Zr4Mo4SiGe3 (Pm)

This crystal was derived from ZrMoSi (Pnma) by replacing 75% of the Si by Ge in an ordered pattern.

How was it computed?
r2SCAN: meta-GGA DFT (our DFT code), gave the structure
HSE06: hybrid DFT (our DFT code), at the r2SCAN geometry
PBEsol: plane-wave DFT (our DFT code), relaxed for itself
MACE-MPA-0: machine-learned potential, relaxed for itself

Computing times, on virtual CPUs of a shared AMD EPYC server
Method | k-points | One run
r2SCAN (our DFT code) | 5×9×4 | 2.4 min on 1 CPU
r2SCAN (GPAW) | 5×9×4 | not given
PBEsol (our DFT code) | 5×9×4 | 88 s on 1 CPU
r2SCAN+SOC (our DFT code) | 5×9×4 | 4.5 min on 4 CPUs
HSE06 (our DFT code) | 5×9×4 | 2.8 min on 8 CPUs
MACE-MPA-0 | n/a | under 1 s on 1 CPU
One run is the wall time to compute the 12-atom cell from scratch, at fixed geometry with those k-points, plus any analysis of its bands, orbitals and charges, which differs between methods.

HSE06 tends to make a metal's bands too wide and its moments too large, so a GGA is often nearer to measurement. The density of states is a broadened average over interpolated bands, and can be 20% or more from the value at the Fermi level itself.

What does the calculation predict?
Formation energy (eV/atom): r2SCAN gives −0.683, PBEsol gives −0.688, MACE-MPA-0 gives −0.640
Volume per atom (Å³): r2SCAN gives 17.31, PBEsol gives 16.92, MACE-MPA-0 gives 17.44
Bulk modulus (GPa): PBEsol gives 185, MACE-MPA-0 gives 176
Density of states within 0.4 eV of E_F (states/eV per atom): r2SCAN gives 0.44, HSE06 gives 0.35, PBEsol gives 0.48
Shear modulus (GPa): PBEsol gives 98, MACE-MPA-0 gives 94
Debye temperature from elasticity (K): PBEsol gives 449, MACE-MPA-0 gives 442

It has no band gap in r2SCAN, and the states at the Fermi level are mainly Mo d and Zr d. It has none in HSE06 either.

What is known of its stability?
At 0 K, PBEsol finds no imaginary vibration at the zone centre.

Where are the atoms?
Monoclinic, Pm (No. 6), with a = 7.025 Å, b = 3.557 Å, c = 8.314 Å, β = 90.3°
Ge 1b (0.751, 1/2, 0.639), 1a (0.248, 0, 0.362), 1a (0.748, 0, 0.138)
Si 1b (0.254, 1/2, 0.862)
Zr 1b (0.548, 1/2, 0.333), 1a (0.450, 0, 0.671), 1a (0.958, 0, 0.833), 1b (0.048, 1/2, 0.164)
Mo 1b (0.625, 1/2, 0.939), 1a (0.369, 0, 0.057), 1a (0.872, 0, 0.441), 1b (0.129, 1/2, 0.563)